Relaxed structures: ZrV2

The amount of Ta in ZrV2 was varied, by putting it in place of one V atom in cells of 24 and 6 atoms. In each cell the atoms and the lattice relaxed.

ZrV2 (Fd-3m), relaxed in WC (GPAW):
{"group": "Fd-3m", "origin": 2, "cell": {"a": 7.282}, "sites": [["V", "16c", 0, 0, 0], ["Zr", "8b", 0.125, 0.125, 0.625]]}

Ta substituting for V in ZrV2 (Fd-3m), 6.25% Ta, relaxed in PBE (VASP):
{"group": "R-3m", "cell": {"a": 10.491, "c": 12.703}, "sites": [["Ta", "3a", 0, 0, 0], ["V", "9e", 0, 0.5, 0], ["V", "18g", 0, 0.2487, 0.5], ["V", "18h", 0.0854, 0.1709, 0.1737], ["Zr", "6c", 0, 0, 0.3759], ["Zr", "18h", 0.0008, 0.5004, 0.3749]]}

Ta substituting for V in ZrV2 (Fd-3m), 25% Ta, relaxed in PBE (VASP):
{"group": "R-3m", "cell": {"a": 5.231, "c": 13.319}, "sites": [["Ta", "3a", 0, 0, 0], ["V", "9d", 0, 0.5, 0.5], ["Zr", "6c", 0, 0, 0.3766]]}

Ta substituting for V in ZrV2 (Fd-3m), 25% Ta, relaxed in WC (GPAW):
{"group": "R-3m", "cell": {"a": 5.196, "c": 13.107}, "sites": [["Ta", "3a", 0, 0, 0], ["V", "9d", 0, 0.5, 0.5], ["Zr", "6c", 0, 0, 0.3765]]}

Ta substituting for V in ZrV2 (Fd-3m), 25% Ta, relaxed in r2SCAN (VASP):
{"group": "R-3m", "cell": {"a": 5.178, "c": 13.468}, "sites": [["Ta", "3a", 0, 0, 0], ["V", "9d", 0, 0.5, 0.5], ["Zr", "6c", 0, 0, 0.3769]]}
